Relaxed structures: MgTiO3

In MgTiO3, one Ti atom in 8 was replaced by Fe, Ga or W. All runs used one cell of 40 atoms, in which the atoms and the lattice relaxed.

Fe substituting for Ti in MgTiO3 (R-3), 1 in 8, spin-polarized, relaxed in r2SCAN:
{"group": "R3", "cell": {"a": 10.092, "c": 13.862}, "sites": [["Fe", "3a", 0, 0, 0.6484], ["Mg", "3a", 0, 0, 0.1449], ["Mg", "3a", 0, 0, 0.8542], ["Mg", "9b", 0.0016, 0.5006, 0.1452], ["Mg", "9b", 0.1669, 0.8324, 0.1884], ["O", "9b", 0.0081, 0.8222, 0.0794], ["O", "9b", 0.0081, 0.8521, 0.7464], ["O", "9b", 0.0089, 0.3229, 0.0805], ["O", "9b", 0.0186, 0.1739, 0.5878], ["O", "9b", 0.0195, 0.6753, 0.5858], ["O", "9b", 0.1555, 0.4792, 0.5864], ["O", "9b", 0.1577, 0.0099, 0.2533], ["O", "9b", 0.1758, 0.1564, 0.4131], ["Ti", "3a", 0, 0, 0.3558], ["Ti", "9b", 0.0016, 0.4998, 0.3552], ["Ti", "9b", 0.1662, 0.8327, 0.9774]]}

Fe substituting for Ti in MgTiO3 (R-3), 1 in 8, spin-polarized, relaxed in PBEsol:
{"group": "R3", "cell": {"a": 10.082, "c": 13.845}, "sites": [["Fe", "3a", 0, 0, 0.6483], ["Mg", "3a", 0, 0, 0.1445], ["Mg", "3a", 0, 0, 0.8543], ["Mg", "9b", 0.0014, 0.5004, 0.1447], ["Mg", "9b", 0.1667, 0.8323, 0.1889], ["O", "9b", 0.0082, 0.8217, 0.0794], ["O", "9b", 0.0085, 0.8525, 0.7463], ["O", "9b", 0.009, 0.3223, 0.0803], ["O", "9b", 0.0189, 0.1731, 0.5879], ["O", "9b", 0.0202, 0.6755, 0.586], ["O", "9b", 0.155, 0.4785, 0.5864], ["O", "9b", 0.1577, 0.0104, 0.2534], ["O", "9b", 0.1758, 0.1559, 0.4131], ["Ti", "3a", 0, 0, 0.3556], ["Ti", "9b", 0, 0.5002, 0.6444], ["Ti", "9b", 0.0018, 0.5004, 0.3551]]}

Fe substituting for Ti in MgTiO3 (R-3), 1 in 8, spin-polarized, relaxed in r2SCAN+rVV10:
{"group": "R3", "cell": {"a": 10.072, "c": 13.817}, "sites": [["Fe", "3a", 0, 0, 0.6485], ["Mg", "3a", 0, 0, 0.1448], ["Mg", "3a", 0, 0, 0.8543], ["Mg", "9b", 0.0016, 0.5006, 0.1452], ["Mg", "9b", 0.1669, 0.8324, 0.1885], ["O", "9b", 0.0079, 0.852, 0.7465], ["O", "9b", 0.0083, 0.8224, 0.0795], ["O", "9b", 0.0091, 0.3231, 0.0806], ["O", "9b", 0.0185, 0.174, 0.5877], ["O", "9b", 0.0195, 0.6755, 0.5857], ["O", "9b", 0.1558, 0.4793, 0.5863], ["O", "9b", 0.1575, 0.0097, 0.2532], ["O", "9b", 0.176, 0.1567, 0.4132], ["Ti", "3a", 0, 0, 0.3558], ["Ti", "9b", 0.0016, 0.4999, 0.3552], ["Ti", "9b", 0.1662, 0.8328, 0.9775]]}

Ga substituting for Ti in MgTiO3 (R-3), 1 in 8, spin-polarized, relaxed in r2SCAN:
{"group": "R3", "cell": {"a": 10.103, "c": 13.898}, "sites": [["Ga", "3a", 0, 0, 0.6484], ["Mg", "3a", 0, 0, 0.1454], ["Mg", "3a", 0, 0, 0.8526], ["Mg", "9b", 0.0012, 0.4995, 0.1456], ["Mg", "9b", 0.1665, 0.8323, 0.1883], ["O", "9b", 0.0077, 0.3217, 0.0791], ["O", "9b", 0.0081, 0.85, 0.7473], ["O", "9b", 0.0098, 0.8239, 0.0797], ["O", "9b", 0.0187, 0.6746, 0.5871], ["O", "9b", 0.0191, 0.1791, 0.5862], ["O", "9b", 0.1568, 0.4808, 0.5862], ["O", "9b", 0.1577, 0.0101, 0.2532], ["O", "9b", 0.1753, 0.1557, 0.4137], ["Ti", "3a", 0, 0, 0.3562], ["Ti", "9b", 0.0005, 0.4985, 0.6441], ["Ti", "9b", 0.0024, 0.5042, 0.3554]]}

Ga substituting for Ti in MgTiO3 (R-3), 1 in 8, spin-polarized, relaxed in PBEsol:
{"group": "R3", "cell": {"a": 10.102, "c": 13.87}, "sites": [["Ga", "3a", 0, 0, 0.6453], ["Mg", "3a", 0, 0, 0.1444], ["Mg", "3a", 0, 0, 0.8522], ["Mg", "9b", 0.0017, 0.5001, 0.1453], ["Mg", "9b", 0.1666, 0.3342, 0.1892], ["O", "9b", 0.0084, 0.3215, 0.0797], ["O", "9b", 0.0086, 0.85, 0.7473], ["O", "9b", 0.0096, 0.8229, 0.0794], ["O", "9b", 0.0189, 0.6748, 0.5868], ["O", "9b", 0.0207, 0.1811, 0.5865], ["O", "9b", 0.1565, 0.4811, 0.5867], ["O", "9b", 0.158, 0.0113, 0.2535], ["O", "9b", 0.1754, 0.1551, 0.4134], ["Ti", "3a", 0, 0, 0.3554], ["Ti", "9b", 0.001, 0.5, 0.6447], ["Ti", "9b", 0.0032, 0.5024, 0.3552]]}

Ga substituting for Ti in MgTiO3 (R-3), 1 in 8, spin-polarized, relaxed in r2SCAN+rVV10:
{"group": "R3", "cell": {"a": 10.083, "c": 13.851}, "sites": [["Ga", "3a", 0, 0, 0.6482], ["Mg", "3a", 0, 0, 0.1453], ["Mg", "3a", 0, 0, 0.8527], ["Mg", "9b", 0.0012, 0.4996, 0.1456], ["Mg", "9b", 0.1666, 0.8324, 0.1884], ["O", "9b", 0.0079, 0.322, 0.0793], ["O", "9b", 0.008, 0.8499, 0.7474], ["O", "9b", 0.01, 0.8241, 0.0798], ["O", "9b", 0.0186, 0.6747, 0.5869], ["O", "9b", 0.019, 0.1792, 0.5861], ["O", "9b", 0.157, 0.4809, 0.5861], ["O", "9b", 0.1576, 0.0098, 0.2531], ["O", "9b", 0.1755, 0.156, 0.4137], ["Ti", "3a", 0, 0, 0.3561], ["Ti", "9b", 0.0005, 0.4986, 0.6441], ["Ti", "9b", 0.0025, 0.5041, 0.3554]]}

W substituting for Ti in MgTiO3 (R-3), 1 in 8, spin-polarized, relaxed in r2SCAN:
{"group": "R3", "cell": {"a": 10.13, "c": 13.926}, "sites": [["Mg", "3a", 0, 0, 0.145], ["Mg", "3a", 0, 0, 0.8588], ["Mg", "9b", 0.0026, 0.5, 0.1458], ["Mg", "9b", 0.0035, 0.5025, 0.8532], ["O", "9b", 0.0059, 0.8486, 0.7475], ["O", "9b", 0.0089, 0.3228, 0.08], ["O", "9b", 0.0092, 0.8241, 0.0793], ["O", "9b", 0.0163, 0.1781, 0.5856], ["O", "9b", 0.019, 0.6765, 0.5866], ["O", "9b", 0.1562, 0.4815, 0.5868], ["O", "9b", 0.1579, 0.0114, 0.2532], ["O", "9b", 0.1755, 0.1561, 0.4133], ["Ti", "3a", 0, 0, 0.3558], ["Ti", "9b", 0.1659, 0.8322, 0.9774], ["Ti", "9b", 0.1662, 0.3347, 0.6882], ["W", "3a", 0, 0, 0.6501]]}

W substituting for Ti in MgTiO3 (R-3), 1 in 8, spin-polarized, relaxed in PBEsol:
{"group": "R3", "cell": {"a": 10.113, "c": 13.929}, "sites": [["Mg", "3a", 0, 0, 0.1445], ["Mg", "3a", 0, 0, 0.8603], ["Mg", "9b", 0.0028, 0.4999, 0.1455], ["Mg", "9b", 0.0041, 0.5033, 0.8532], ["O", "9b", 0.0056, 0.8498, 0.7479], ["O", "9b", 0.0091, 0.8236, 0.0791], ["O", "9b", 0.0091, 0.3226, 0.0797], ["O", "9b", 0.0155, 0.1756, 0.5854], ["O", "9b", 0.0198, 0.6772, 0.5869], ["O", "9b", 0.1553, 0.4802, 0.5869], ["O", "9b", 0.1579, 0.0119, 0.2531], ["O", "9b", 0.1755, 0.1557, 0.4131], ["Ti", "3a", 0, 0, 0.3551], ["Ti", "9b", 0.1661, 0.8323, 0.9779], ["Ti", "9b", 0.1663, 0.3344, 0.6876], ["W", "3a", 0, 0, 0.6513]]}

W substituting for Ti in MgTiO3 (R-3), 1 in 8, spin-polarized, relaxed in r2SCAN+rVV10:
{"group": "R3", "cell": {"a": 10.11, "c": 13.879}, "sites": [["Mg", "3a", 0, 0, 0.145], ["Mg", "3a", 0, 0, 0.8587], ["Mg", "9b", 0.0026, 0.4999, 0.1458], ["Mg", "9b", 0.0035, 0.5026, 0.8532], ["O", "9b", 0.0057, 0.8485, 0.7477], ["O", "9b", 0.0091, 0.323, 0.08], ["O", "9b", 0.0093, 0.8244, 0.0794], ["O", "9b", 0.0161, 0.1783, 0.5854], ["O", "9b", 0.019, 0.6768, 0.5865], ["O", "9b", 0.1564, 0.4816, 0.5867], ["O", "9b", 0.1577, 0.0111, 0.2531], ["O", "9b", 0.1757, 0.1564, 0.4134], ["Ti", "3a", 0, 0, 0.3559], ["Ti", "9b", 0.166, 0.8322, 0.9774], ["Ti", "9b", 0.1662, 0.3346, 0.6881], ["W", "3a", 0, 0, 0.65]]}
